Magnetic moments of Er4Ni13C4 (Cmmm)

The starting structure is Materials Project mp-28147.

Method
VASP relaxed the atoms and the lattice in PBE, with PBE PAW potentials (C, Ni_pv, Er_3), a 520 eV cutoff, Gaussian smearing of 0.1 eV and 3×3×7 k-points along the computed cell's own vectors. The spins are collinear and spin–orbit coupling is left out, so no moment has an orbital part. An atom's moment is the part within a sphere round it, so the atoms' moments needn't add up to the cell's.

Computing times, on virtual CPUs of a shared Intel Xeon server
Method | k-points | Work | Runs | Total CPU time
PBE (VASP) | 3×3×7 | 1 cell of 21 atoms, relaxed | 4 | 4.8 h
A total includes any relaxation, mostly from another method's geometry, and further runs for band edges, spin states, other properties or references, whose cells and meshes can differ.

The 4f electrons of Er are frozen in the core, as in Er³⁺, so no computed moment includes theirs. By Hund's rules the free ion has 9 μB, from spin and orbit together, and a crystal's field can lower that. The PBE formation energy is against the pure elements, each relaxed by the same method, and has no fitted corrections. In a test on known compounds, such values lay typically 0.05 eV per atom from measured enthalpies, and over 0.18 in one case of ten. It doesn't show whether the crystal is stable against other compounds.

Results
Net spin moment of the 21-atom cell, without the 4f electrons of Er: PBE gives 0.00 μB
Formation energy: PBE gives −0.359 eV/atom
Volume: PBE gives 12.73 Å³ per atom

In PBE the state given has no atom with a moment of 0.1 μB or more, and no gap or one of under 0.1 eV. Its spins started with sizes of 1.5 μB on Ni. The crystal was first relaxed from a start with parallel spins, and two other patterns of signs were then tried at that geometry. Both ended with much the same moments as the first. An order that wasn't tried may lie lower. The relaxation kept the symmetry of the atoms and their starting spins. Any distortions of under 0.02 Å were then averaged out.

Structure
The crystal is orthorhombic (Cmmm). Its 21-atom cell in JSON:
{"lattice_angstrom": [[5.8392, -5.9706, 0.0], [5.8392, 5.9706, 0.0], [0.0, 0.0, 3.8339]], "species": ["C", "C", "C", "C", "Ni", "Ni", "Ni", "Ni", "Ni", "Ni", "Ni", "Ni", "Ni", "Ni", "Ni", "Ni", "Ni", "Er", "Er", "Er", "Er"], "fractional": [[0.0, 0.5, 0.5], [0.5, 0.0, 0.5], [0.557, 0.443, 0.5], [0.443, 0.557, 0.5], [0.5, 0.0, 0.0], [0.0, 0.5, 0.0], [0.0, 0.0, 0.5], [0.4304, 0.7843, 0.5], [0.5696, 0.2157, 0.5], [0.7843, 0.4304, 0.5], [0.2157, 0.5696, 0.5], [0.7091, 0.9254, 0.5], [0.2909, 0.0746, 0.5], [0.9254, 0.7091, 0.5], [0.0746, 0.2909, 0.5], [0.8773, 0.8773, 0.0], [0.1227, 0.1227, 0.0], [0.3478, 0.3478, 0.0], [0.6522, 0.6522, 0.0], [0.1878, 0.8122, 0.0], [0.8122, 0.1878, 0.0]]}

Spin moments in μB, without the 4f electrons of Er, in the same order of atoms:
PBE: 0.00 0.00 0.00 0.00 0.00 0.00 0.00 0.00 0.00 0.00 0.00 0.00 0.00 0.00 0.00 0.00 0.00 0.00 0.00 0.00 0.00

Experiment
The measured lattice constant a is 11.694 Å (Crystallography Open Database entry 1536539, 1990), while PBE gives 11.678 Å. The measured lattice constant b is 11.975 Å (Crystallography Open Database entry 1536539, 1990), while PBE gives 11.941 Å. The measured lattice constant c is 3.856 Å (Crystallography Open Database entry 1536539, 1990), while PBE gives 3.834 Å.